Relaxed structures: CuO

In CuO, every O atom was replaced by S or Se. Each began in the structure of CuO, and the atoms and the lattice relaxed within its symmetry.

CuO (P42/mmc), relaxed in PBEsol (our DFT code):
{"group": "P4_2/mmc", "cell": {"a": 2.895, "c": 5.09}, "sites": [["Cu", "2c", 0, 0.5, 0], ["O", "2f", 0.5, 0.5, 0.25]]}

CuO (P42/mmc), relaxed in AM05+U (VASP):
{"group": "P4_2/mmc", "cell": {"a": 2.866, "c": 5.054}, "sites": [["Cu", "2c", 0, 0.5, 0], ["O", "2f", 0.5, 0.5, 0.25]]}

CuS (P42/mmc), unstable to distortion according to a learned potential, relaxed in PBEsol (our DFT code):
{"group": "P4_2/mmc", "cell": {"a": 3.43, "c": 5.926}, "sites": [["Cu", "2c", 0, 0.5, 0], ["S", "2f", 0.5, 0.5, 0.25]]}

CuSe (P42/mmc), unstable to distortion according to a learned potential, relaxed in PBEsol (our DFT code):
{"group": "P4_2/mmc", "cell": {"a": 3.622, "c": 6.229}, "sites": [["Cu", "2c", 0, 0.5, 0], ["Se", "2f", 0.5, 0.5, 0.25]]}

CuSe (P42/mmc), unstable to distortion according to a learned potential, relaxed in AM05+U (VASP):
{"group": "P4_2/mmc", "cell": {"a": 3.701, "c": 6.041}, "sites": [["Cu", "2c", 0, 0.5, 0], ["Se", "2f", 0.5, 0.5, 0.25]]}

CuSe (P42/mmc), unstable to distortion according to a learned potential, relaxed in r2SCAN (our DFT code):
{"group": "P4_2/mmc", "cell": {"a": 3.638, "c": 6.314}, "sites": [["Cu", "2c", 0, 0.5, 0], ["Se", "2f", 0.5, 0.5, 0.25]]}
